Tetragonal TaGeBi from first principles

This crystal was built from TaGeSb (P4/nmm) by replacing Sb by Bi.

How was it computed?
The geometry is from r2SCAN (VASP, 500 eV cutoff) under symmetry constraints. Values from PBEsol (VASP) and the machine-learned potential PET-OMat-S follow a separate relaxation.

Computing times, on virtual CPUs of a shared AMD EPYC server
Method | k-points | One run
r2SCAN (VASP) | 11×11×5 | not given
r2SCAN (GPAW) | 11×11×5 | 2.1 min on 8 CPUs
PBEsol (VASP) | 11×11×5 | not given
SCAN (VASP) | 11×11×5 | not given
PET-OMat-S | n/a | under 1 s on 1 CPU
One run is the wall time to compute the 6-atom cell from scratch, at fixed geometry with those k-points, plus any analysis of its bands, orbitals and charges, which differs between methods.

The density of states is a broadened average over interpolated bands, and can be 20% or more from the value at the Fermi level itself.

Where are the atoms?
The crystal is tetragonal (P4/nmm). Its primitive cell in extended XYZ format, in Å:
6
Lattice="3.8242 0 0 0 3.8242 0 0 0 8.3616" pbc="T T T"
Ge 0 0 0
Ge 1.912 1.912 0
Bi 1.912 0 5.198
Bi 0 1.912 3.163
Ta 1.912 0 1.964
Ta 0 1.912 6.397

What does the calculation predict?
Method | Formation energy (eV/atom) | Volume per atom (Å³) | Bulk modulus (GPa) | Density of states at E_F (states/eV per atom)
r2SCAN | 0.045 | 20.38 | n/a | 0.33
PBEsol | −0.027 | 19.96 | n/a | 0.33
PET-OMat-S | 0.066 | 20.80 | 112 | n/a

It has no band gap in r2SCAN, and the states at the Fermi level are mainly Ta d.

What is known of its stability?
At 0 K, PET-OMat-S finds no imaginary vibration in a supercell of 24 atoms. In r2SCAN it is unstable against its elements.